Computed properties of InGaScAl3N6 (Cm)

This crystal was derived from InGaAl4N6 (Cm; itself made from AlN by substitution) by replacing 25% of the Al by Sc in an ordered pattern.

The geometry is from PBEsol (VASP, 520 eV cutoff) under symmetry constraints. Single-point runs followed with LAK (VASP). Values from the machine-learned potential PET-OMat-S follow a separate relaxation.

Computing times, on virtual CPUs of a shared server
Method | k-points | Work | Runs | Total CPU time
PBEsol (VASP) | 9×9×4 | 5 cells of 12 atoms, relaxed | 55 | 4.8 h
LAK (VASP) | 9×9×4 | 5 cells of 12 atoms, fixed geometry | 17 | 3.2 h
PET-OMat-S | n/a | 5 cells of 12 atoms, relaxed, some with phonons and elastic constants | 586 | 11 min
This crystal was computed as one of a series. A total includes any relaxation, mostly from another method's geometry, and further runs for band edges, spin states, other properties or references, whose cells and meshes can differ.

The crystal is monoclinic (Cm). Its primitive cell in fractional coordinates:
a, b, c = 3.24, 6.183, 7.623 Å; α, β, γ = 103.04°, 90°, 105.19°
N 0.8609 0.7217 0.8372
N 0.5597 0.1194 0.7485
N 0.5166 0.0331 0.1415
N 0.2458 0.4916 0.1202
N 0.1651 0.3303 0.4807
N 0.9153 0.8306 0.4126
Sc 0.718 0.4361 0.9519
Al 0.3964 0.7928 0.2741
Al 0.447 0.894 0.8895
Al 0.0478 0.0955 0.6075
Ga 0.1086 0.2171 0.2234
In 0.7788 0.5577 0.5527

Sc has 4 N at 2.04 to 2.15 Å; Al has 4 N at 1.88 to 1.94 Å; In has 4 N at 2.10 to 2.16 Å.

Band gap (eV): PBEsol gives 2.22, LAK gives 3.10
Formation energy (eV/atom): PBEsol gives −1.111, PET-OMat-S gives −1.043
Volume per atom (Å³): PBEsol gives 11.94, PET-OMat-S gives 12.24
Bulk modulus (GPa): PET-OMat-S gives 161
Harmonic-mean electron mass (m_e): PBEsol gives 0.243

In PBEsol the gap is direct; the valence edge is mainly N p.

At 0 K, PET-OMat-S finds no imaginary vibration in a supercell of 24 atoms.